Relaxed structures: HS

The crystal structure of HS was changed from P41212 to rocksalt, wurtzite or zinc blende. The composition was held, and the atoms and the lattice relaxed within each structure's symmetry.

HS (P41212), relaxed in r2SCAN+rVV10 (VASP):
{"group": "P4_12_12", "cell": {"a": 4.3, "c": 13.61}, "sites": [["H", "8b", 0.171, 0.6745, 0.5197], ["S", "8b", 0.0371, 0.1866, 0.6929]]}

HS (P41212), relaxed in rev-vdW-DF2 (Quantum ESPRESSO):
{"group": "P4_12_12", "cell": {"a": 4.272, "c": 13.549}, "sites": [["H", "8b", 0.1604, 0.6701, 0.5174], ["S", "8b", 0.0452, 0.1876, 0.6922]]}

HS (P41212), relaxed in LDA (GPAW):
{"group": "P4_12_12", "cell": {"a": 4.035, "c": 13.173}, "sites": [["H", "8b", 0.1372, 0.6638, 0.5141], ["S", "8b", 0.0512, 0.1974, 0.6916]]}

HS (Fm-3m), unstable to distortion according to a learned potential, relaxed in r2SCAN+rVV10 (VASP):
{"group": "Fm-3m", "cell": {"a": 4.249}, "sites": [["H", "4a", 0, 0, 0], ["S", "4b", 0, 0, 0.5]]}

HS (Fm-3m), unstable to distortion according to a learned potential, relaxed in rev-vdW-DF2 (Quantum ESPRESSO):
{"group": "Fm-3m", "cell": {"a": 4.257}, "sites": [["H", "4a", 0, 0, 0], ["S", "4b", 0, 0, 0.5]]}

HS (Fm-3m), unstable to distortion according to a learned potential, relaxed in LDA (GPAW):
{"group": "Fm-3m", "cell": {"a": 4.164}, "sites": [["H", "4a", 0, 0, 0], ["S", "4b", 0, 0, 0.5]]}

HS (P63mc), unstable to distortion according to a learned potential, relaxed in r2SCAN+rVV10 (VASP):
{"group": "P6_3mc", "cell": {"a": 2.982, "c": 6.86}, "sites": [["H", "2b", "1/3", "2/3", 0.0898], ["S", "2b", "1/3", "2/3", 0.2862]]}

HS (P63mc), unstable to distortion according to a learned potential, relaxed in rev-vdW-DF2 (Quantum ESPRESSO):
{"group": "P6_3mc", "cell": {"a": 2.992, "c": 6.786}, "sites": [["H", "2b", "1/3", "2/3", 0.0875], ["S", "2b", "1/3", "2/3", 0.2885]]}

HS (P63mc), unstable to distortion according to a learned potential, relaxed in LDA (GPAW):
{"group": "P6_3mc", "cell": {"a": 2.902, "c": 6.403}, "sites": [["H", "2b", "1/3", "2/3", 0.0808], ["S", "2b", "1/3", "2/3", 0.2952]]}

HS (F-43m), unstable to distortion according to a learned potential, relaxed in r2SCAN+rVV10 (VASP):
{"group": "F-43m", "cell": {"a": 4.382}, "sites": [["H", "4a", 0, 0, 0], ["S", "4d", 0.25, 0.25, 0.75]]}

HS (F-43m), unstable to distortion according to a learned potential, relaxed in rev-vdW-DF2 (Quantum ESPRESSO):
{"group": "F-43m", "cell": {"a": 4.397}, "sites": [["H", "4a", 0, 0, 0], ["S", "4d", 0.25, 0.25, 0.75]]}

HS (F-43m), unstable to distortion according to a learned potential, relaxed in LDA (GPAW):
{"group": "F-43m", "cell": {"a": 4.312}, "sites": [["H", "4a", 0, 0, 0], ["S", "4d", 0.25, 0.25, 0.75]]}
